Relaxed structures: Ni3ISn2N

In Ni3ISn2N, every Ni atom was replaced by Mn, Co, Cu or Pt. Each began in the structure of Ni3ISn2N, and the atoms and the lattice relaxed within its symmetry.

Cu3ISn2N (R3m), held on the lattice of Ni3ISn2N, relaxed in PBEsol (VASP):
{"group": "R3m", "cell": {"a": 5.783, "c": 12.349}, "sites": [["Cu", "9b", 0.0331, 0.5165, 0.481], ["I", "3a", 0, 0, 0.2946], ["N", "3a", 0, 0, 0.7188], ["Sn", "3a", 0, 0, 0.5477], ["Sn", "3a", 0, 0, 0.996]]}
